Relaxed structures: Ga5P2As2Sb

Films of Ga5P2As2Sb with (100) faces were cut to different thicknesses. Each has the bulk's composition, and bare surfaces. Indices refer to the conventional cell of the ordered crystal (C2). On the tetragonal axes of the simpler crystal in which P and As aren't told apart, (100) is of the type {100}. The in-plane lattice was held at the bulk's, and all atoms relaxed.

Ga5P2As2Sb (C2), relaxed in PBEsol:
{"group": "C2", "cell": {"a": 12.617, "b": 5.659, "c": 8.926, "beta": 134.84}, "sites": [["As", "4c", 0.0981, 0.6508, 0.2927], ["Ga", "2a", 0, 0.3846, 0], ["Ga", "4c", 0.1121, 0.8838, 0.8226], ["Ga", "4c", 0.211, 0.4245, 0.6108], ["P", "4c", 0.1958, 0.1488, 0.0939], ["Sb", "2b", 0, 0.1495, 0.5]]}

The (100) surface of Ga5P2As2Sb (C2), 4.5 Å film, relaxed in PBEsol:
10
Lattice="5.6585 0 0 0 8.9256 0 0 0 16.7754" pbc="T T F"
P 2.802 4.184 6.52
As 4.819 5.601 6.953
Ga 5.013 8.203 7.128
Ga 3.378 2.439 7.962
Ga 1.122 4.448 8.388
Sb 2.22 8.911 8.388
Ga 3.378 6.456 8.813
Ga 5.013 0.693 9.647
As 4.819 3.295 9.822
P 2.802 4.712 10.256

The (100) surface of Ga5P2As2Sb (C2), 8.9 Å film, relaxed in PBEsol:
20
Lattice="5.6585 0 0 0 8.9256 0 0 0 21.2488" pbc="T T F"
Ga 4.78 8.263 6.722
P 2.722 4.229 6.856
As 4.542 5.676 7.411
Ga 3.291 2.269 7.961
Sb 1.985 8.873 7.982
Ga 0.892 4.511 8.45
Ga 3.524 7.012 9.268
As 5.174 2.685 9.429
Ga 0.725 0.679 10.219
P 2.073 5.456 10.281
Ga 3.554 3.739 11.03
P 4.902 7.888 10.968
As 2.345 1.733 11.819
Ga 0.695 6.331 11.981
Ga 3.721 8.833 12.799
Ga 0.462 2.149 13.288
Sb 4.814 4.471 13.267
As 1.713 7.667 13.838
P 5.551 0.189 14.392
Ga 1.95 5.08 14.527

The (100) surface of Ga5P2As2Sb (C2), 8.9 Å film, relaxed in r2SCAN:
20
Lattice="5.6713 0 0 0 8.9498 0 0 0 21.2488" pbc="T T F"
Ga 4.789 8.14 6.417
P 2.735 4.233 6.86
As 4.553 5.684 7.46
Ga 3.315 2.261 7.929
Sb 1.996 8.896 7.95
Ga 0.899 4.509 8.468
Ga 3.51 7.041 9.269
As 5.166 2.689 9.428
Ga 0.729 0.69 10.182
P 2.082 5.462 10.3
P 4.918 7.918 10.949
Ga 3.565 3.74 11.067
As 2.331 1.741 11.821
Ga 0.675 6.339 11.98
Ga 3.734 8.871 12.781
Ga 0.479 2.169 13.32
Sb 4.831 4.484 13.299
As 1.717 7.696 13.789
P 5.571 0.197 14.389
Ga 1.953 5.24 14.832

The (100) surface of Ga5P2As2Sb (C2), 13.4 Å film, relaxed in PBEsol:
30
Lattice="5.6585 0 0 0 8.9256 0 0 0 25.7223" pbc="T T F"
P 2.66 4.28 6.839
Ga 4.757 8.316 6.763
As 4.474 5.732 7.43
Ga 3.208 2.277 7.887
Sb 1.965 8.85 8.038
Ga 0.812 4.554 8.413
As 5.096 2.674 9.33
Ga 3.529 7.025 9.369
Ga 0.634 0.723 10.202
P 2.021 5.434 10.25
Ga 3.379 3.586 10.927
P 4.915 7.965 11.088
As 2.125 1.677 11.899
Ga 0.735 6.355 11.985
Sb 4.883 4.433 12.861
Ga 3.622 8.896 12.861
Ga 0.735 2.511 13.737
As 2.125 7.189 13.823
P 4.915 0.901 14.634
Ga 3.379 5.28 14.795
P 2.021 3.432 15.473
Ga 0.634 8.143 15.521
Ga 3.529 1.841 16.353
As 5.096 6.192 16.392
Ga 0.812 4.312 17.309
Sb 1.965 0.016 17.684
Ga 3.208 6.589 17.835
As 4.474 3.134 18.293
P 2.66 4.586 18.884
Ga 4.757 0.55 18.959

The (100) surface of Ga5P2As2Sb (C2), 13.4 Å film, relaxed in r2SCAN:
30
Lattice="5.6713 0 0 0 8.9498 0 0 0 25.7223" pbc="T T F"
Ga 4.774 8.211 6.477
P 2.672 4.277 6.83
As 4.489 5.736 7.456
Ga 3.234 2.268 7.85
Sb 1.969 8.879 8.013
Ga 0.814 4.549 8.414
As 5.089 2.673 9.323
Ga 3.519 7.051 9.355
Ga 0.641 0.734 10.185
P 2.026 5.443 10.247
Ga 3.388 3.592 10.943
P 4.927 7.995 11.072
As 2.123 1.681 11.906
Ga 0.73 6.374 11.973
Sb 4.902 4.445 12.861
Ga 3.629 8.92 12.861
Ga 0.73 2.516 13.75
As 2.123 7.21 13.816
P 4.927 0.895 14.65
Ga 3.388 5.298 14.779
P 2.026 3.447 15.475
Ga 0.641 8.156 15.537
Ga 3.519 1.839 16.368
As 5.089 6.217 16.399
Ga 0.814 4.341 17.308
Sb 1.969 0.011 17.709
Ga 3.234 6.622 17.873
As 4.489 3.154 18.267
P 2.672 4.613 18.893
Ga 4.774 0.679 19.245

The (100) surface of Ga5P2As2Sb (C2), 17.9 Å film, relaxed in PBEsol:
40
Lattice="5.6585 0 0 0 8.9256 0 0 0 30.1958" pbc="T T F"
P 2.644 4.274 6.818
Ga 4.729 8.326 6.765
As 4.457 5.731 7.413
Ga 3.183 2.276 7.879
Sb 1.923 8.864 8.063
Ga 0.795 4.544 8.395
As 5.069 2.673 9.322
Ga 3.501 7.029 9.348
Ga 0.6 0.739 10.235
P 2.01 5.425 10.226
Ga 3.377 3.59 10.935
P 4.872 7.961 11.079
As 2.088 1.718 11.931
Ga 0.695 6.331 11.934
Ga 3.572 8.917 12.84
Sb 4.88 4.417 12.886
Ga 0.753 2.525 13.841
As 2.056 7.19 13.76
P 4.895 0.874 14.614
Ga 3.315 5.322 14.74
Ga 0.486 7.992 15.455
P 2.066 3.514 15.582
Ga 3.582 1.863 16.355
As 4.886 6.124 16.436
Sb 2.051 8.897 17.309
Ga 0.743 4.397 17.355
As 4.917 2.67 18.265
Ga 3.524 6.983 18.262
P 2.043 5.353 19.117
Ga 0.548 0.798 19.261
Ga 3.429 3.65 19.961
P 4.839 7.889 19.97
Ga 0.672 6.285 20.848
As 2.24 1.715 20.874
Ga 3.625 8.77 21.801
Sb 4.752 4.45 22.133
Ga 0.354 2.113 22.317
As 1.628 7.583 22.783
P 5.473 0.115 23.378
Ga 1.9 4.988 23.431

The (100) surface of Ga5P2As2Sb (C2), 17.9 Å film, relaxed in r2SCAN:
40
Lattice="5.6713 0 0 0 8.9498 0 0 0 30.1958" pbc="T T F"
Ga 4.754 8.215 6.475
P 2.656 4.264 6.804
As 4.472 5.728 7.435
Ga 3.209 2.26 7.839
Sb 1.928 8.884 8.028
Ga 0.798 4.533 8.392
As 5.062 2.669 9.314
Ga 3.492 7.047 9.33
Ga 0.606 0.743 10.206
P 2.013 5.428 10.221
Ga 3.385 3.592 10.949
P 4.885 7.986 11.056
As 2.087 1.714 11.926
Ga 0.689 6.345 11.921
Ga 3.577 8.935 12.83
Sb 4.892 4.432 12.888
As 2.059 7.199 13.749
Ga 0.751 2.533 13.837
P 4.905 0.874 14.61
Ga 3.328 5.337 14.747
Ga 0.493 8.013 15.449
P 2.069 3.526 15.585
Ga 3.587 1.867 16.358
As 4.895 6.151 16.447
Sb 2.057 8.918 17.307
Ga 0.741 4.415 17.366
As 4.923 2.686 18.27
Ga 3.525 7.005 18.275
P 2.05 5.364 19.14
Ga 0.549 0.808 19.246
Ga 3.441 3.657 19.99
P 4.848 7.922 19.975
As 2.226 1.731 20.882
Ga 0.656 6.303 20.866
Ga 3.634 8.817 21.804
Sb 4.764 4.466 22.168
Ga 0.373 2.14 22.357
As 1.636 7.622 22.761
P 5.491 0.136 23.392
Ga 1.919 5.135 23.72
